Relaxed structures: Sr2VO4

In Sr2VO4, every O atom was replaced by S or Se. Each began in the structure of Sr2VO4, and the atoms and the lattice relaxed within its symmetry.

Sr2VS4 (I4/mmm), spin-polarized, unstable to distortion according to a learned potential, relaxed in PBEsol (Quantum ESPRESSO):
{"group": "I4/mmm", "cell": {"a": 4.487, "c": 15.132}, "sites": [["S", "4c", 0, 0.5, 0], ["S", "4e", 0, 0, 0.164], ["Sr", "4e", 0, 0, 0.3552], ["V", "2a", 0, 0, 0]]}

Sr2VSe4 (I4/mmm), spin-polarized, unstable to distortion according to a learned potential, relaxed in PBEsol (Quantum ESPRESSO):
{"group": "I4/mmm", "cell": {"a": 4.709, "c": 15.936}, "sites": [["Se", "4c", 0, 0.5, 0], ["Se", "4e", 0, 0, 0.1652], ["Sr", "4e", 0, 0, 0.3537], ["V", "2a", 0, 0, 0]]}
